Relaxed structures: BaPbSn2O6

In BaPbSn2O6 at 5 GPa, every Sn atom was replaced by Zr or Hf. Each began in the structure of BaPbSn2O6, and the atoms and the lattice relaxed at 5 GPa within its symmetry.

BaPbZr2O6 (P4/mmm), at 5 GPa, relaxed in PBEsol (VASP):
{"group": "P4/mmm", "cell": {"a": 4.129, "c": 8.252}, "sites": [["Ba", "1c", 0.5, 0.5, 0], ["O", "1a", 0, 0, 0], ["O", "1b", 0, 0, 0.5], ["O", "4i", 0, 0.5, 0.2515], ["Pb", "1d", 0.5, 0.5, 0.5], ["Zr", "2g", 0, 0, 0.2525]]}

BaPbHf2O6 (P4/mmm), at 5 GPa, relaxed in PBEsol (VASP):
{"group": "P4/mmm", "cell": {"a": 4.095, "c": 8.186}, "sites": [["Ba", "1c", 0.5, 0.5, 0], ["Hf", "2g", 0, 0, 0.2526], ["O", "1a", 0, 0, 0], ["O", "1b", 0, 0, 0.5], ["O", "4i", 0, 0.5, 0.2517], ["Pb", "1d", 0.5, 0.5, 0.5]]}
